Computed properties of YGeBi (Cmcm)

The starting structure is a calculated one from the Alexandria database (agm005704081).

How was it computed?
r2SCAN: meta-GGA DFT (our DFT code), gave the structure
PBEsol: plane-wave DFT (our DFT code), relaxed for itself
SevenNet-0: machine-learned potential, relaxed for itself

Computing times, on virtual CPUs of a shared AMD EPYC server
Method | k-points | One run
r2SCAN (our DFT code) | 9×9×9 | 1.8 min on 1 CPU
r2SCAN (VASP) | 9×9×9 | not given
PBEsol (our DFT code) | 9×9×9 | 71 s on 1 CPU
r2SCAN+rVV10+SOC (our DFT code) | 9×9×9 | 2.1 min on 2 CPUs
HSE06 (our DFT code) | 9×9×9 | 70 s on 16 CPUs
HISS (our DFT code) | 9×9×9 | 49 s on 16 CPUs
SevenNet-0 | n/a | under 1 s on 1 CPU
One run is the wall time to compute the 6-atom cell from scratch, at fixed geometry with those k-points, plus any analysis of its bands, orbitals and charges, which differs between methods.

The density of states is a broadened average over interpolated bands, and can be 20% or more from the value at the Fermi level itself.

What does the calculation predict?
Property | Method and value
Formation energy (eV/atom) | r2SCAN gives −0.655, PBEsol gives −0.654, SevenNet-0 gives −0.571
Volume per atom (Å³) | r2SCAN gives 25.66, PBEsol gives 24.70, SevenNet-0 gives 26.34
Bulk modulus (GPa) | PBEsol gives 69, SevenNet-0 gives 50
Density of states at E_F (states/eV per atom) | r2SCAN gives 0.34, PBEsol gives 0.39
Shear modulus (GPa) | PBEsol gives 40, SevenNet-0 gives 15
Debye temperature from elasticity (K) | PBEsol gives 249, SevenNet-0 gives 157
Highest phonon at Γ (cm⁻¹) | PBEsol gives 180, SevenNet-0 gives 136

It has no band gap in r2SCAN, and the states at the Fermi level are mainly Y d and Bi p. It has none in HSE06 or HISS either.

What is known of its stability?
At 0 K, PBEsol finds no imaginary vibration at the zone centre.

Where are the atoms?
The crystal is orthorhombic (Cmcm). Its primitive cell in POSCAR format:
YGeBi
1.0
2.2227 -8.3245 0
2.2227 8.3245 0
0 0 4.1602
Ge Y Bi
2 2 2
Direct
0.5489 0.4511 0.25
0.4511 0.5489 0.75
0.9054 0.0946 0.25
0.0946 0.9054 0.75
0.2531 0.7469 0.25
0.7469 0.2531 0.75